Tetragonal RuPdNi2Si8 from first principles

RuPdNi2Si8 was derived from RuCoNi2Si8 (P4/mmm; itself made from NiSi2 by substitution) by replacing Co by Pd.

We optimised the atoms and lattice with plane-wave PBE in VASP, keeping the symmetry. For comparison we relaxed it with the machine-learned potential PET-OMat-S.

Computing times, on virtual CPUs of a shared server
Method | k-points | One run
PBE (VASP) | 6×6×6 | 97 s on 2 CPUs
PET-OMat-S | n/a | under 1 s on 1 CPU
One run is the wall time to compute the 12-atom cell from scratch, at fixed geometry with those k-points, plus any analysis of its bands, orbitals and charges, which differs between methods.

The density of states is a broadened average over interpolated bands, and can be 20% or more from the value at the Fermi level itself. The properties listed below are for a state with no moment on Ni.

data_RuPdNi2Si8
_symmetry_space_group_name_H-M 'P4/mmm'
_symmetry_Int_Tables_number 123
_cell_length_a 5.563
_cell_length_b 5.563
_cell_length_c 5.622
_cell_angle_alpha 90
_cell_angle_beta 90
_cell_angle_gamma 90
loop_
_atom_site_label
_atom_site_fract_x
_atom_site_fract_y
_atom_site_fract_z
Si1 0.2536 0.2536 0.236
Pd1 0 0 0.5
Ni1 0 0.5 0
Ru1 0.5 0.5 0.5

At 0 K, PET-OMat-S finds no imaginary vibration at the zone centre.

Formation energy (eV/atom): PBE gives −0.329, PET-OMat-S gives −0.336
Volume per atom (Å³): PBE gives 14.50, PET-OMat-S gives 14.41
Bulk modulus (GPa): PET-OMat-S gives 147
Density of states within 0.4 eV of E_F (states/eV per atom): PBE gives 0.26

It has no band gap in PBE.